Crystal record: In6NAs5 (P3m1)

In6NAs5 was derived from In6PAs5 (P3m1; itself made from InAs by substitution) by replacing P by N.

Method
VASP relaxed the cell in r2SCAN, with PBE PAW potentials (N, As, In_d), a 520 eV cutoff, Gaussian smearing of 0.02 eV. That geometry also served for the hybrid B3LYP (VASP). A copy was also relaxed with PBEsol (GPAW) and the machine-learned potential MACE-MPA-0.

Computing times, on virtual CPUs of a shared server
Method | k-points | One run
r2SCAN (VASP) | 6×6×1 | not given
PBEsol (GPAW) | 6×6×1 | 3.2 min on 4 CPUs
SCAN (VASP) | 6×6×1 | not given
B3LYP (VASP) | 4×4×1 | not given
MACE-MPA-0 | n/a | under 1 s on 1 CPU
One run is the wall time to compute the 12-atom cell from scratch, at fixed geometry with those k-points, plus any analysis of its bands, orbitals and charges, which differs between methods.

A review of the runs doubts the band gap from B3LYP (VASP), as the run may have ended in a false, metastable or unconverged electronic or spin state.

Structure
data_In6NAs5
_symmetry_space_group_name_H-M 'P3m1'
_symmetry_Int_Tables_number 156
_cell_length_a 4.2
_cell_length_b 4.2
_cell_length_c 20.613
_cell_angle_alpha 90
_cell_angle_beta 90
_cell_angle_gamma 120
loop_
_atom_site_label
_atom_site_fract_x
_atom_site_fract_y
_atom_site_fract_z
N1 0 0 0.9996
As1 0.3333 0.6667 0.1519
As2 0.6667 0.3333 0.3254
As3 0 0 0.4993
As4 0.3333 0.6667 0.6734
As5 0.6667 0.3333 0.8473
In1 0.3333 0.6667 0.0238
In2 0.6667 0.3333 0.1975
In3 0 0 0.3716
In4 0.3333 0.6667 0.5458
In5 0.6667 0.3333 0.72
In6 0 0 0.8945

Properties
Property | r2SCAN | B3LYP | PBEsol | MACE-MPA-0
Band gap (eV) | 0.00 | 0.44 | 0.00 | n/a
Formation energy (eV/atom) | −0.217 | n/a | −0.046 | −0.091
Volume per atom (Å³) | 26.25 | n/a | 25.88 | 27.23
Bulk modulus (GPa) | n/a | n/a | n/a | 58

It has no band gap in r2SCAN.

Stability
At 0 K, MACE-MPA-0 finds it unstable, with imaginary vibration in a supercell of 48 atoms (down to 33i cm⁻¹).